Relaxed structures: Nb2GaC

In Nb2GaC, one Nb atom in 16 was replaced by Sc, Mn or W. All runs used one cell of 32 atoms, in which the atoms and the lattice relaxed.

Nb2GaC (P63/mmc), relaxed in PBEsol:
{"group": "P6_3/mmc", "cell": {"a": 3.119, "c": 13.464}, "sites": [["C", "2a", 0, 0, 0], ["Ga", "2d", "1/3", "2/3", 0.75], ["Nb", "4f", "1/3", "2/3", 0.0898]]}

Sc substituting for Nb in Nb2GaC (P63/mmc), 1 in 16, relaxed in PBEsol:
{"group": "P3m1", "cell": {"a": 6.238, "c": 13.539}, "sites": [["C", "1b", "1/3", "2/3", 0.0004], ["C", "1b", "1/3", "2/3", 0.4995], ["C", "3d", 0.3328, 0.1664, 0.0004], ["C", "3d", 0.3348, 0.1674, 0.4992], ["Ga", "1a", 0, 0, 0.2495], ["Ga", "1c", "2/3", "1/3", 0.7491], ["Ga", "3d", 0.0028, 0.5014, 0.2494], ["Ga", "3d", 0.1721, 0.3442, 0.7516], ["Nb", "1a", 0, 0, 0.9096], ["Nb", "1c", "2/3", "1/3", 0.0907], ["Nb", "1c", "2/3", "1/3", 0.4071], ["Nb", "3d", 0.1661, 0.3323, 0.4099], ["Nb", "3d", 0.1665, 0.3331, 0.0898], ["Nb", "3d", 0.5004, 0.0009, 0.9117], ["Nb", "3d", 0.5014, 0.0028, 0.5875], ["Sc", "1a", 0, 0, 0.5955]]}

Sc substituting for Nb in Nb2GaC (P63/mmc), 1 in 16, relaxed in HSE06:
{"group": "P3m1", "cell": {"a": 6.246, "c": 13.629}, "sites": [["C", "1b", "1/3", "2/3", 0.0003], ["C", "1b", "1/3", "2/3", 0.4995], ["C", "3d", 0.3329, 0.1665, 0.0005], ["C", "3d", 0.3355, 0.1678, 0.4991], ["Ga", "1a", 0, 0, 0.2493], ["Ga", "1c", "2/3", "1/3", 0.749], ["Ga", "3d", 0.0034, 0.5017, 0.2492], ["Ga", "3d", 0.1719, 0.3439, 0.7521], ["Nb", "1a", 0, 0, 0.9101], ["Nb", "1c", "2/3", "1/3", 0.0902], ["Nb", "1c", "2/3", "1/3", 0.407], ["Nb", "3d", 0.1662, 0.3323, 0.4105], ["Nb", "3d", 0.1665, 0.333, 0.089], ["Nb", "3d", 0.5005, 0.0011, 0.9125], ["Nb", "3d", 0.5017, 0.0034, 0.5868], ["Sc", "1a", 0, 0, 0.5952]]}

Mn substituting for Nb in Nb2GaC (P63/mmc), 1 in 16, spin-polarized, relaxed in PBEsol:
{"group": "P3m1", "cell": {"a": 6.221, "c": 13.355}, "sites": [["C", "1b", "1/3", "2/3", 0.5026], ["C", "1b", "1/3", "2/3", 0.9983], ["C", "3d", 0.3312, 0.1656, 0.5042], ["C", "3d", 0.3364, 0.1682, 0.9987], ["Ga", "1a", 0, 0, 0.2508], ["Ga", "1c", "2/3", "1/3", 0.7489], ["Ga", "3d", 0.0005, 0.5003, 0.2515], ["Ga", "3d", 0.1523, 0.3047, 0.7459], ["Mn", "1a", 0, 0, 0.5777], ["Nb", "1a", 0, 0, 0.9123], ["Nb", "1c", "2/3", "1/3", 0.0896], ["Nb", "1c", "2/3", "1/3", 0.4128], ["Nb", "3d", 0.001, 0.5005, 0.9063], ["Nb", "3d", 0.0015, 0.5007, 0.5929], ["Nb", "3d", 0.1663, 0.3325, 0.4132], ["Nb", "3d", 0.1671, 0.3342, 0.0896]]}

Mn substituting for Nb in Nb2GaC (P63/mmc), 1 in 16, spin-polarized, relaxed in HSE06 (doubtful):
{"group": "P3m1", "cell": {"a": 6.225, "c": 13.594}, "sites": [["C", "1b", "1/3", "2/3", 0.5012], ["C", "1b", "1/3", "2/3", 0.9997], ["C", "3d", 0.3348, 0.1674, 0.9999], ["C", "3d", 0.3354, 0.1677, 0.5013], ["Ga", "1a", 0, 0, 0.2499], ["Ga", "1c", "2/3", "1/3", 0.749], ["Ga", "3d", 0.0041, 0.5021, 0.2498], ["Ga", "3d", 0.1634, 0.3269, 0.7497], ["Mn", "1a", 0, 0, 0.5904], ["Nb", "1a", 0, 0, 0.9116], ["Nb", "1c", "2/3", "1/3", 0.0901], ["Nb", "1c", "2/3", "1/3", 0.4071], ["Nb", "3d", 0.1661, 0.3322, 0.4119], ["Nb", "3d", 0.1666, 0.3332, 0.089], ["Nb", "3d", 0.5001, 0.0002, 0.9104], ["Nb", "3d", 0.5018, 0.0035, 0.5882]]}

W substituting for Nb in Nb2GaC (P63/mmc), 1 in 16, relaxed in PBEsol:
{"group": "P3m1", "cell": {"a": 6.23, "c": 13.42}, "sites": [["C", "1b", "1/3", "2/3", 0.5007], ["C", "1b", "1/3", "2/3", 0.9991], ["C", "3d", 0.3326, 0.1663, 0.5018], ["C", "3d", 0.335, 0.1675, 0.9995], ["Ga", "1a", 0, 0, 0.2501], ["Ga", "1c", "2/3", "1/3", 0.75], ["Ga", "3d", 0.1599, 0.3198, 0.7484], ["Ga", "3d", 0.5004, 0.0007, 0.2505], ["Nb", "1a", 0, 0, 0.9121], ["Nb", "1c", "2/3", "1/3", 0.0892], ["Nb", "1c", "2/3", "1/3", 0.4122], ["Nb", "3d", 0.0006, 0.5003, 0.9082], ["Nb", "3d", 0.0012, 0.5006, 0.5912], ["Nb", "3d", 0.1668, 0.3337, 0.411], ["Nb", "3d", 0.167, 0.334, 0.0898], ["W", "1a", 0, 0, 0.5854]]}

W substituting for Nb in Nb2GaC (P63/mmc), 1 in 16, relaxed in HSE06:
{"group": "P3m1", "cell": {"a": 6.241, "c": 13.485}, "sites": [["C", "1b", "1/3", "2/3", 0.5006], ["C", "1b", "1/3", "2/3", 0.9992], ["C", "3d", 0.3333, 0.1667, 0.5017], ["C", "3d", 0.3351, 0.1675, 0.9995], ["Ga", "1a", 0, 0, 0.2502], ["Ga", "1c", "2/3", "1/3", 0.75], ["Ga", "3d", 0.16, 0.3199, 0.7483], ["Ga", "3d", 0.5002, 0.0003, 0.2505], ["Nb", "1a", 0, 0, 0.9129], ["Nb", "1c", "2/3", "1/3", 0.0885], ["Nb", "1c", "2/3", "1/3", 0.4128], ["Nb", "3d", 0.0006, 0.5003, 0.9089], ["Nb", "3d", 0.0013, 0.5006, 0.5904], ["Nb", "3d", 0.1668, 0.3336, 0.4118], ["Nb", "3d", 0.1671, 0.3342, 0.0891], ["W", "1a", 0, 0, 0.5847]]}
